Relaxed structures: Cu2GeS3

In Cu2GeS3, every Cu atom was replaced by Li, Ag or Au. Each began in the structure of Cu2GeS3, and the atoms and the lattice relaxed within its symmetry.

Cu2GeS3 (Cc), relaxed in PBEsol (Quantum ESPRESSO):
{"group": "Cc", "cell": {"a": 6.373, "b": 11.107, "c": 6.406, "beta": 109.21}, "sites": [["Cu", "4a", 0.3788, 0.2469, 0.6396], ["Cu", "4a", 0.3846, 0.4161, 0.1403], ["Ge", "4a", 0.3642, 0.0881, 0.121], ["S", "4a", 0.0039, 0.2501, 0.5113], ["S", "4a", 0.0072, 0.4164, 0.0092], ["S", "4a", 0.4954, 0.4148, 0.5136]]}

Cu2GeS3 (Cc), relaxed in LDA (VASP):
{"group": "Cc", "cell": {"a": 6.333, "b": 11.03, "c": 6.362, "beta": 109.23}, "sites": [["Cu", "4a", 0.3786, 0.2472, 0.6396], ["Cu", "4a", 0.3843, 0.4163, 0.1401], ["Ge", "4a", 0.3644, 0.0882, 0.121], ["S", "4a", 0.0042, 0.2497, 0.5111], ["S", "4a", 0.0075, 0.416, 0.0099], ["S", "4a", 0.495, 0.4148, 0.5132]]}

Cu2GeS3 (Cc), relaxed in optB88-vdW (CP2K):
{"group": "Cc", "cell": {"a": 6.534, "b": 11.384, "c": 6.576, "beta": 109.24}, "sites": [["Cu", "4a", 0.3771, 0.2485, 0.6385], ["Cu", "4a", 0.3846, 0.4167, 0.1393], ["Ge", "4a", 0.3655, 0.0884, 0.1225], ["S", "4a", 0.0023, 0.2506, 0.511], ["S", "4a", 0.0065, 0.4162, 0.0104], ["S", "4a", 0.4979, 0.415, 0.5132]]}

Li2GeS3 (Cc), relaxed in LDA (VASP):
{"group": "Cc", "cell": {"a": 6.449, "b": 11.682, "c": 6.312, "beta": 104.98}, "sites": [["Ge", "4a", 0.3582, 0.0838, 0.1165], ["Li", "4a", 0.375, 0.2493, 0.6366], ["Li", "4a", 0.3911, 0.4075, 0.1455], ["S", "4a", 0.0016, 0.2656, 0.5147], ["S", "4a", 0.0125, 0.0808, 0.0323], ["S", "4a", 0.4957, 0.0745, 0.4894]]}

Li2GeS3 (Cc), relaxed in optB88-vdW (CP2K):
{"group": "Cc", "cell": {"a": 6.609, "b": 11.911, "c": 6.487, "beta": 105.29}, "sites": [["Ge", "4a", 0.358, 0.0847, 0.1159], ["Li", "4a", 0.3747, 0.2501, 0.6381], ["Li", "4a", 0.3917, 0.408, 0.1458], ["S", "4a", 0.001, 0.2653, 0.5152], ["S", "4a", 0.014, 0.0811, 0.0307], ["S", "4a", 0.4946, 0.0745, 0.4892]]}

Ag2GeS3 (Cc), relaxed in PBEsol (Quantum ESPRESSO):
{"group": "Cc", "cell": {"a": 6.696, "b": 12.098, "c": 6.653, "beta": 106.77}, "sites": [["Ag", "4a", 0.378, 0.4071, 0.1346], ["Ag", "4a", 0.3965, 0.2398, 0.6459], ["Ge", "4a", 0.3546, 0.082, 0.1134], ["S", "4a", 0.0039, 0.2699, 0.5326], ["S", "4a", 0.0135, 0.0833, 0.028], ["S", "4a", 0.4875, 0.0693, 0.4805]]}

Ag2GeS3 (Cc), relaxed in LDA (VASP):
{"group": "Cc", "cell": {"a": 6.634, "b": 11.943, "c": 6.605, "beta": 107.09}, "sites": [["Ag", "4a", 0.3773, 0.4082, 0.1342], ["Ag", "4a", 0.3965, 0.2398, 0.6467], ["Ge", "4a", 0.3551, 0.0825, 0.1135], ["S", "4a", 0.0049, 0.2683, 0.5325], ["S", "4a", 0.0118, 0.0838, 0.0262], ["S", "4a", 0.4884, 0.0702, 0.482]]}

Ag2GeS3 (Cc), relaxed in optB88-vdW (CP2K):
{"group": "Cc", "cell": {"a": 6.807, "b": 12.5, "c": 6.75, "beta": 105.51}, "sites": [["Ag", "4a", 0.3792, 0.4045, 0.1325], ["Ag", "4a", 0.4, 0.2402, 0.6478], ["Ge", "4a", 0.3518, 0.0814, 0.1125], ["S", "4a", 0.0047, 0.2737, 0.536], ["S", "4a", 0.0145, 0.0825, 0.0296], ["S", "4a", 0.4838, 0.0673, 0.4766]]}

Au2GeS3 (Cc), relaxed in LDA (VASP):
{"group": "Cc", "cell": {"a": 6.599, "b": 11.854, "c": 6.639, "beta": 107.02}, "sites": [["Au", "4a", 0.0535, 0.2844, 0.8218], ["Au", "4a", 0.0999, 0.0824, 0.3836], ["Ge", "4a", 0.1714, 0.4119, 0.3916], ["S", "4a", 0.0215, 0.0994, 0.9833], ["S", "4a", 0.0247, 0.4396, 0.0275], ["S", "4a", 0.4949, 0.2368, 0.9573]]}

Au2GeS3 (Cc), relaxed in optB88-vdW (CP2K):
{"group": "Cc", "cell": {"a": 6.881, "b": 12.177, "c": 6.788, "beta": 105.58}, "sites": [["Au", "4a", 0.418, 0.4198, 0.0832], ["Au", "4a", 0.4529, 0.2019, 0.6946], ["Ge", "4a", 0.3143, 0.09, 0.1136], ["S", "4a", 0.004, 0.2664, 0.5531], ["S", "4a", 0.4661, 0.0544, 0.4699], ["S", "4a", 0.4786, 0.3931, 0.5205]]}
